Orthorhombic RbZnCrF6 from first principles

The starting structure is that of CsZnFeF6 (Imma), with Fe replaced by Cr, and Cs replaced by Rb.

Method
VASP relaxed the atoms and the lattice in PBE+U, with PBE PAW potentials (F, Cr_pv, Zn, Rb_sv), a 520 eV cutoff, Gaussian smearing of 0.05 eV, U = 3.7 eV on Cr d and 4×4×4 k-points along the computed cell's own vectors. r2SCAN was run once at that geometry, with no U, from the same starting spins. Its potential for Cr has the 3p shell in the core. The spins are collinear and spin–orbit coupling is left out, so no moment has an orbital part. An atom's moment is the part within a sphere round it, so the atoms' moments needn't add up to the cell's. In a test, such moments on V to Ni lay typically 0.2 to 0.4 μB from measured ordered moments. In a test, a search of spin orders like the one below ended with antiparallel spins for three in four known antiferromagnets, and with parallel ones for seven in eight ferromagnets.

Computing times, on virtual CPUs of a shared Intel Xeon server
Method | k-points | Work | Runs | Total CPU time
PBE+U (VASP) | 4×4×4 | 1 cell of 18 atoms, relaxed | 3 | 91 min
r2SCAN (VASP) | 4×4×4 | 1 cell of 18 atoms, fixed geometry | 1 | 1.7 h
A total includes any relaxation, mostly from another method's geometry, and further runs for band edges, spin states, other properties or references, whose cells and meshes can differ.

The PBE+U formation energy is against the pure elements, each relaxed by the same method but with no U on Cr. It includes the fitted corrections of Wang et al. (2021) that the Materials Project uses: −0.462 eV for each F and −1.999 eV for each Cr. In a test on known compounds, such values lay typically 0.05 eV per atom from measured enthalpies, and over 0.18 in one case of ten. It doesn't show whether the crystal is stable against other compounds.

Structure
The crystal is orthorhombic, Imma (No. 74), with a = 7.320 Å, b = 7.445 Å, c = 10.583 Å. These and the sites are of the conventional cell, and the computed one has 18 atoms.

Element | Site | Position | Spin moment in PBE+U (μB) | Spin moment in r2SCAN (μB)
F | 4e | 0, 1/4, 0.0596 | 0.00 | 0.01
F | 4e | 0, 1/4, 0.6734 | 0.00 | 0.00
F | 16j | 0.1912, 0.5441, 0.1224 | 0.00 | 0.01
Cr | 4a | 0, 0, 0 | 2.91 | 2.87
Zn | 4d | 1/4, 1/4, 3/4 | 0.00 | 0.00
Rb | 4e | 0, 1/4, 0.3906 | 0.00 | 0.00

Results
Property | Method and value
Net spin moment of the 18-atom cell | PBE+U gives 6.00 μB, r2SCAN gives 6.00 μB
Formation energy | PBE+U gives −2.954 eV/atom
Volume | PBE+U gives 16.02 Å³ per atom

In PBE+U the state given has parallel spins, and a gap at the computed k-points. Its spins started with sizes of 4 μB on Cr. The crystal was first relaxed from a start with parallel spins, and one other pattern of signs was then tried at that geometry. The first state is the one given. The other had antiparallel spins that cancel, and lay within 1 meV per atom of Cr of it, above or below. So small a difference leaves the true order open. The relaxation kept the symmetry of the atoms and their starting spins. Any distortions of under 0.02 Å were then averaged out.